Computed properties of CoAuAgSn2 (P3m1)

The starting structure is that of Pd2AuSn2 (P3m1), with Pd replaced by equal parts of Co and Ag in one ordered arrangement.

Structure relaxed by r2SCAN in our DFT code. Also run on that structure: the hybrid HSE06 (our DFT code). Relaxed separately: PBEsol (our DFT code) and the machine-learned potential SevenNet-0.

Computing times, on virtual CPUs of a shared AMD EPYC server
Method | k-points | One run
r2SCAN (our DFT code) | 9×9×6 | 98 s on 1 CPU
r2SCAN (VASP) | 9×9×6 | not given
PBEsol (our DFT code) | 9×9×6 | 62 s on 1 CPU
r2SCAN (our DFT code, second run) | 9×9×6 | 67 s on 1 CPU
HSE03 (our DFT code) | 9×9×6 | 70 s on 12 CPUs
HSE06 (our DFT code) | 9×9×6 | 62 s on 12 CPUs
SevenNet-0 | n/a | under 1 s on 1 CPU
PBEsol+DMFT (w2dynamics) | 10×10×6 | not given
One run is the wall time to compute the 5-atom cell from scratch, at fixed geometry with those k-points, plus any analysis of its bands, orbitals and charges, which differs between methods. DMFT's k-points and times are for primitive cells, which can have fewer atoms, and one run covers its bands and all the iterations of its loop.

r2SCAN tends to overstate a metal's moments. HSE06 tends to make a metal's bands too wide and its moments too large, so a GGA is often nearer to measurement. The density of states is a broadened average over interpolated bands, and can be 20% or more from the value at the Fermi level itself. The spins were started parallel, and another order may lie lower.

Trigonal, P3m1 (No. 156), with a = 4.357 Å, c = 5.794 Å
Co 1a (0, 0, 0.512)
Ag 1b (1/3, 2/3, 0.807)
Sn 1b (1/3, 2/3, 0.285), 1c (2/3, 1/3, 0.608)
Au 1a (0, 0, 0.038)

Property | Method and value
Formation energy (eV/atom) | r2SCAN gives 0.160, PBEsol gives 0.029, SevenNet-0 gives 0.063
Spin moment per atom (μB) | r2SCAN gives 0.09, HSE06 gives 0.22, PBEsol gives 0.03
Volume per atom (Å³) | r2SCAN gives 19.05, PBEsol gives 18.60, SevenNet-0 gives 20.00
Bulk modulus (GPa) | PBEsol gives 109
Density of states at E_F (states/eV per atom) | r2SCAN gives 0.35, HSE06 gives 0.34, PBEsol gives 0.46
Shear modulus (GPa) | PBEsol gives 21
Debye temperature from elasticity (K) | PBEsol gives 178
Highest phonon at Γ (cm⁻¹) | PBEsol gives 203, SevenNet-0 gives 165

It has no band gap in r2SCAN. It has none in HSE03 or HSE06 either. Dynamical mean-field theory (PBEsol+DMFT in w2dynamics; U = 7.3 eV and J = 0.88 eV on Co d) describes the paramagnet at 600 K. Such results depend on U and J. The paramagnet is a Fermi liquid. It has a mass enhancement of 1.4 and no large unscreened d moment.

At 0 K, PBEsol finds no imaginary vibration at the zone centre, though SevenNet-0 finds it unstable against strain. In r2SCAN it is unstable against its elements.